Relaxed structures: MnRh2TeO8

In MnRh2TeO8, every Te atom was replaced by S, Se or W. Each began in the structure of MnRh2TeO8, and the atoms and the lattice relaxed within its symmetry.

MnRh2TeO8 (P2/m), spin-polarized, relaxed in PBEsol (VASP) (doubtful):
{"group": "P2/m", "cell": {"a": 4.456, "b": 6.14, "c": 4.584, "beta": 90.17}, "sites": [["Mn", "1a", 0, 0, 0], ["O", "2m", 0.2778, 0, 0.3174], ["O", "2n", 0.2886, 0.5, 0.331], ["O", "4o", 0.2107, 0.2367, 0.8282], ["Rh", "2l", 0.5, 0.241, 0.5], ["Te", "1b", 0, 0.5, 0]]}

MnRh2SO8 (P2/m), spin-polarized, relaxed in PBEsol (VASP) (doubtful):
{"group": "P2/m", "cell": {"a": 4.281, "b": 5.788, "c": 4.488, "beta": 90.78}, "sites": [["Mn", "1a", 0, 0, 0], ["O", "2m", 0.2709, 0, 0.3106], ["O", "2n", 0.2449, 0.5, 0.3092], ["O", "4o", 0.207, 0.2665, 0.8463], ["Rh", "2l", 0.5, 0.2522, 0.5], ["S", "1b", 0, 0.5, 0]]}

MnRh2SeO8 (P2/m), spin-polarized, relaxed in PBEsol (VASP) (doubtful):
{"group": "P2/m", "cell": {"a": 4.427, "b": 6.053, "c": 4.517, "beta": 90.11}, "sites": [["Mn", "1a", 0, 0, 0], ["O", "2m", 0.2859, 0, 0.3085], ["O", "2n", 0.293, 0.5, 0.3185], ["O", "4o", 0.2025, 0.2402, 0.822], ["Rh", "2l", 0.5, 0.2449, 0.5], ["Se", "1b", 0, 0.5, 0]]}

MnRh2WO8 (started in P2/m), spin-polarized, relaxed in PBEsol (VASP) (doubtful: it relaxed to a cell whose proportions differ from the given one's by over 8%):
{"group": "Cmmm", "cell": {"a": 6.399, "b": 6.445, "c": 5.993}, "sites": [["Mn", "2a", 0, 0, 0], ["O", "4g", 0.2041, 0.5, 0], ["O", "4h", 0.1991, 0.5, 0.5], ["O", "8n", 0, 0.1921, 0.2515], ["Rh", "4l", 0, 0.5, 0.2448], ["W", "2d", 0, 0, 0.5]]}

MnRh2SeO8 (P2/m), held on the lattice of MnRh2TeO8, spin-polarized, relaxed in r2SCAN (VASP):
{"group": "P2/m", "cell": {"a": 4.478, "b": 6.144, "c": 4.587, "beta": 90.9}, "sites": [["Mn", "1a", 0, 0, 0], ["O", "2m", 0.287, 0, 0.3106], ["O", "2n", 0.2905, 0.5, 0.3156], ["O", "4o", 0.1999, 0.243, 0.8218], ["Rh", "2l", 0.5, 0.2455, 0.5], ["Se", "1b", 0, 0.5, 0]]}

MnRh2SeO8 (P2/m), held on the lattice of MnRh2TeO8, spin-polarized, relaxed in PBEsol (VASP) (doubtful):
{"group": "P2/m", "cell": {"a": 4.455, "b": 6.14, "c": 4.585, "beta": 90.17}, "sites": [["Mn", "1a", 0, 0, 0], ["O", "2m", 0.292, 0, 0.3065], ["O", "2n", 0.3002, 0.5, 0.3161], ["O", "4o", 0.1982, 0.2388, 0.8172], ["Rh", "2l", 0.5, 0.2447, 0.5], ["Se", "1b", 0, 0.5, 0]]}
